Crystal record: RuCo2Ni2RhAl6 (Pmm2)

RuCo2Ni2RhAl6 was built from RuCo2Ni3Al6 (Pmm2; itself made from NiAl by substitution) by replacing 33.3% of the Ni by Rh in an ordered pattern.

We optimised the atoms and lattice with plane-wave r2SCAN in our DFT code, keeping the symmetry. For comparison we relaxed it with the hybrid HSE06 (our DFT code) and PBEsol (our DFT code).

Computing times, on virtual CPUs of a shared AMD EPYC server
Method | k-points | One run
r2SCAN (our DFT code) | 10×5×4 | 3.1 min on 1 CPU
PBEsol (our DFT code) | 10×5×4 | 2.1 min on 1 CPU
SCAN (VASP) | 10×5×4 | not given
TM (VASP) | 10×5×4 | not given
HSE06 (our DFT code) | 10×5×4 | 2.1 min on 8 CPUs
HISS (our DFT code) | 10×5×4 | 1.9 min on 8 CPUs
PBEsol+DMFT (w2dynamics) | 12×6×4 | not given
One run is the wall time to compute the 12-atom cell from scratch, at fixed geometry with those k-points, plus any analysis of its bands, orbitals and charges, which differs between methods. DMFT's k-points and times are for primitive cells, which can have fewer atoms, and one run covers its bands and all the iterations of its loop.

r2SCAN tends to overstate a metal's moments. HSE06 tends to make a metal's bands too wide and its moments too large, so a GGA is often nearer to measurement. Bulk RuCo2Ni2RhAl6 was computed with parallel spins. At its relaxed geometry under PBEsol, one antiparallel start ends within 15 meV per magnetic atom, so the true order is left open. That test may not hold for r2SCAN, which finds much larger moments.

data_RuCo2Ni2RhAl6
_symmetry_space_group_name_H-M 'Pmm2'
_symmetry_Int_Tables_number 25
_cell_length_a 2.94
_cell_length_b 5.779
_cell_length_c 8.614
_cell_angle_alpha 90
_cell_angle_beta 90
_cell_angle_gamma 90
loop_
_atom_site_label
_atom_site_fract_x
_atom_site_fract_y
_atom_site_fract_z
Al1 0.5 0.2569 0.8276
Al2 0.5 0.2589 0.4997
Al3 0.5 0.2576 0.1726
Co1 0 0.5 0.6667
Co2 0 0.5 0.3326
Rh1 0 0 0.0066
Ni1 0 0.5 0.0001
Ni2 0 0 0.3327
Ru1 0 0 0.6614

Formation energy (eV/atom): r2SCAN gives −0.736, HSE06 gives −0.819, PBEsol gives −0.718
Spin moment per atom (μB): r2SCAN gives 0.11, HSE06 gives 0.14, PBEsol gives 0.06
Volume per atom (Å³): r2SCAN gives 12.20, HSE06 gives 12.22, PBEsol gives 12.11
Bulk modulus (GPa): r2SCAN gives 190, PBEsol gives 190

It has no band gap in r2SCAN. It has none in HSE06 or HISS either. Dynamical mean-field theory (PBEsol+DMFT in w2dynamics; U = 7.3 eV and J = 0.88 eV on Co d; U = 8.5 eV and J = 0.93 eV on Ni d; U = 4.5 eV and J = 0.67 eV on Rh d; U = 4.7 eV and J = 0.62 eV on Ru d) describes the paramagnet at 600 K. Such results depend on U and J. The paramagnet is a Fermi liquid. It has a mass enhancement of 1.4 and no large unscreened d moment.

At 0 K, PBEsol finds no imaginary vibration at the zone centre.